Relaxed structures: Ti2ZnSi

In Ti2ZnSi, a fraction x of the Ti atoms was replaced by Ta. Every composition used one cell of 8 atoms with 4 of these sites, and the atoms and the lattice relaxed.

Ta2ZnSi (Pmmm), relaxed in PBEsol (GPAW):
{"group": "Pmmm", "cell": {"a": 2.804, "b": 3.891, "c": 5.627}, "sites": [["Si", "1c", 0, 0, 0.5], ["Ta", "2t", 0.5, 0.5, 0.2543], ["Zn", "1a", 0, 0, 0]]}
